Relaxed structures: Mo2Se3Te

Biaxial strain was applied to Mo2Se3Te in the (0001) plane. Positive strain is tensile. The atoms and the rest of the lattice relaxed, so that the only stress is the imposed one.

Mo2Se3Te (P3m1), -1.6% biaxial strain in the (0001) plane, relaxed in PBE+D3(BJ) (VASP):
{"group": "P3m1", "cell": {"a": 3.278, "c": 13.052}, "sites": [["Mo", "1a", 0, 0, 0.7461], ["Mo", "1c", "2/3", "1/3", 0.2607], ["Se", "1a", 0, 0, 0.3879], ["Se", "1c", "2/3", "1/3", 0.6176], ["Se", "1c", "2/3", "1/3", 0.8744], ["Te", "1a", 0, 0, 0.1134]]}

Mo2Se3Te (P3m1), -0.8% biaxial strain in the (0001) plane, relaxed in PBE+D3(BJ) (VASP):
{"group": "P3m1", "cell": {"a": 3.305, "c": 13.006}, "sites": [["Mo", "1a", 0, 0, 0.7461], ["Mo", "1c", "2/3", "1/3", 0.2607], ["Se", "1a", 0, 0, 0.3876], ["Se", "1c", "2/3", "1/3", 0.6178], ["Se", "1c", "2/3", "1/3", 0.8741], ["Te", "1a", 0, 0, 0.1138]]}

Mo2Se3Te (P3m1), +0.8% biaxial strain in the (0001) plane, relaxed in PBE+D3(BJ) (VASP):
{"group": "P3m1", "cell": {"a": 3.358, "c": 12.92}, "sites": [["Mo", "1a", 0, 0, 0.7461], ["Mo", "1c", "2/3", "1/3", 0.2607], ["Se", "1a", 0, 0, 0.3869], ["Se", "1c", "2/3", "1/3", 0.6184], ["Se", "1c", "2/3", "1/3", 0.8735], ["Te", "1a", 0, 0, 0.1145]]}

Mo2Se3Te (P3m1), +1.6% biaxial strain in the (0001) plane, relaxed in PBE+D3(BJ) (VASP):
{"group": "P3m1", "cell": {"a": 3.385, "c": 12.877}, "sites": [["Mo", "1a", 0, 0, 0.7461], ["Mo", "1c", "2/3", "1/3", 0.2606], ["Se", "1a", 0, 0, 0.3865], ["Se", "1c", "2/3", "1/3", 0.6186], ["Se", "1c", "2/3", "1/3", 0.8733], ["Te", "1a", 0, 0, 0.1148]]}

Mo2Se3Te (P3m1), +1.6% biaxial strain in the (0001) plane, other dimensions held, relaxed in PBE+D3(BJ) (VASP):
{"group": "P3m1", "cell": {"a": 3.385, "c": 12.963}, "sites": [["Mo", "1a", 0, 0, 0.7461], ["Mo", "1c", "2/3", "1/3", 0.2606], ["Se", "1a", 0, 0, 0.3858], ["Se", "1c", "2/3", "1/3", 0.6194], ["Se", "1c", "2/3", "1/3", 0.8726], ["Te", "1a", 0, 0, 0.1156]]}
